Relaxed structures: GaAs

In GaAs, one Ga atom in 16 was replaced by Si, Ge or Er. All runs used one cell of 32 atoms, in which the atoms and the lattice relaxed.

Si substituting for Ga in GaAs (F-43m), 1 in 16, relaxed in PBEsol (VASP):
{"group": "I-43m", "cell": {"a": 11.339}, "sites": [["As", "8c", 0.1226, 0.1226, 0.8774], ["As", "24g", 0.124, 0.374, 0.626], ["Ga", "6b", 0, 0, 0.5], ["Ga", "24g", 0.0026, 0.2496, 0.2496], ["Si", "2a", 0, 0, 0]]}

Ge substituting for Ga in GaAs (F-43m), 1 in 16, relaxed in PBEsol (VASP):
{"group": "I-43m", "cell": {"a": 11.369}, "sites": [["As", "8c", 0.127, 0.127, 0.873], ["As", "24g", 0.1245, 0.3749, 0.6251], ["Ga", "6b", 0, 0, 0.5], ["Ga", "24g", 0.0016, 0.2507, 0.2507], ["Ge", "2a", 0, 0, 0]]}
